Relaxed structures: NaMnP

Biaxial strain was applied to NaMnP in the (100) plane. Positive strain is tensile. Indices refer to the conventional cell of the ordered crystal (P4/nmm). The atoms and the rest of the lattice relaxed, so that the only stress is the imposed one.

NaMnP (P4/nmm), -0.5% biaxial strain in the (100) plane, spin-polarized, relaxed in PBEsol:
{"group": "Pmmn", "origin": 2, "cell": {"a": 3.689, "b": 3.725, "c": 6.99}, "sites": [["Mn", "2a", 0.25, 0.25, 0.9989], ["Na", "2b", 0.25, 0.75, 0.3556], ["P", "2b", 0.25, 0.75, 0.8132]]}

NaMnP (P4/nmm), -1% biaxial strain in the (100) plane, spin-polarized, relaxed in PBEsol:
{"group": "Pmmn", "origin": 2, "cell": {"a": 3.67, "b": 3.742, "c": 6.955}, "sites": [["Mn", "2a", 0.25, 0.25, 0.9978], ["Na", "2b", 0.25, 0.75, 0.3566], ["P", "2b", 0.25, 0.75, 0.8122]]}

NaMnP (P4/nmm), -1.5% biaxial strain in the (100) plane, spin-polarized, relaxed in PBEsol:
{"group": "Pmmn", "origin": 2, "cell": {"a": 3.652, "b": 3.758, "c": 6.92}, "sites": [["Mn", "2a", 0.25, 0.25, 0.9968], ["Na", "2b", 0.25, 0.75, 0.3575], ["P", "2b", 0.25, 0.75, 0.8113]]}

NaMnP (P4/nmm), -1.5% biaxial strain in the (100) plane, other dimensions held, spin-polarized, relaxed in PBEsol:
{"group": "Pmmn", "origin": 2, "cell": {"a": 3.652, "b": 3.707, "c": 6.92}, "sites": [["Mn", "2a", 0.25, 0.25, 0.9983], ["Na", "2b", 0.25, 0.75, 0.3587], ["P", "2b", 0.25, 0.75, 0.8095]]}
